Relaxed structures: HfZrO4

Hydrostatic pressure was applied to HfZrO4. The atoms and the lattice relaxed at each pressure.

HfZrO4 (R-3m), at 2 GPa, relaxed in PBEsol (Quantum ESPRESSO):
{"group": "R-3m", "cell": {"a": 3.563, "c": 17.458}, "sites": [["Hf", "3a", 0, 0, 0], ["O", "6c", 0, 0, 0.1245], ["O", "6c", 0, 0, 0.3745], ["Zr", "3b", 0, 0, 0.5]]}

HfZrO4 (R-3m), at 4 GPa, relaxed in PBEsol (Quantum ESPRESSO):
{"group": "R-3m", "cell": {"a": 3.554, "c": 17.416}, "sites": [["Hf", "3a", 0, 0, 0], ["O", "6c", 0, 0, 0.1245], ["O", "6c", 0, 0, 0.3745], ["Zr", "3b", 0, 0, 0.5]]}

HfZrO4 (R-3m), at 6 GPa, relaxed in PBEsol (Quantum ESPRESSO):
{"group": "R-3m", "cell": {"a": 3.546, "c": 17.374}, "sites": [["Hf", "3a", 0, 0, 0], ["O", "6c", 0, 0, 0.1245], ["O", "6c", 0, 0, 0.3745], ["Zr", "3b", 0, 0, 0.5]]}

HfZrO4 (R-3m), at 8 GPa, relaxed in PBEsol (Quantum ESPRESSO):
{"group": "R-3m", "cell": {"a": 3.537, "c": 17.334}, "sites": [["Hf", "3a", 0, 0, 0], ["O", "6c", 0, 0, 0.1245], ["O", "6c", 0, 0, 0.3745], ["Zr", "3b", 0, 0, 0.5]]}
